TiFeSn3 (Cmce)

The starting structure is that of Ti2Sn3 (Cmce), with the Ti on one of its sites replaced by Fe.

VASP relaxed the atoms and the lattice in PBE, with PBE PAW potentials (Ti_pv, Fe_pv, Sn_d), a 520 eV cutoff, Gaussian smearing of 0.1 eV and 5×5×4 k-points along the computed cell's own vectors. The spins are collinear and spin–orbit coupling is left out, so no moment has an orbital part. An atom's moment is the part within a sphere round it, so the atoms' moments needn't add up to the cell's. In a test, such moments on V to Ni lay typically 0.2 to 0.4 μB from measured ordered moments. In a test, a search of spin orders like the one below ended with antiparallel spins for three in four known antiferromagnets, and with parallel ones for seven in eight ferromagnets.

Computing times, on virtual CPUs of a shared server
Method | k-points | Work | Runs | Total CPU time
PBE (VASP) | 5×5×4 | 1 cell of 20 atoms, relaxed | 5 | 9.2 h
A total includes any relaxation, mostly from another method's geometry, and further runs for band edges, spin states, other properties or references, whose cells and meshes can differ.

The PBE formation energy is against the pure elements, each relaxed by the same method, and has no fitted corrections. In a test on known compounds, such values lay typically 0.05 eV per atom from measured enthalpies, and over 0.18 in one case of ten. It doesn't show whether the crystal is stable against other compounds.

The crystal is orthorhombic, Cmce (No. 64), with a = 6.026 Å, b = 19.619 Å, c = 6.843 Å. These and the sites are of the conventional cell, and the computed one has 20 atoms.

Element | Site | Position | Spin moment in PBE (μB)
Ti | 8e | 1/4, 0.1611, 1/4 | −0.05
Fe | 8f | 0, 0.4119, 0.0153 | 2.22
Sn | 8f | 0, 0.2756, 0.0711 | 0.00
Sn | 8f | 0, 0.3839, 0.4102 | −0.03
Sn | 8e | 1/4, 0.0146, 1/4 | 0.00

Property | Method and value
Net spin moment of the 20-atom cell | PBE gives 8.55 μB
Formation energy | PBE gives −0.029 eV/atom
Volume | PBE gives 20.23 Å³ per atom

In PBE the state given has parallel spins, and no gap or one of under 0.1 eV. Its spins started with sizes of 3 μB on Fe. The crystal was first relaxed from a start with parallel spins, and two other patterns of signs were then tried at that geometry. The first state is the one given. The nearest other had antiparallel spins that cancel, and lay 42 meV per atom of Fe above it. An order that wasn't tried may lie lower. The relaxation kept the symmetry of the atoms and their starting spins. Any distortions of under 0.02 Å were then averaged out.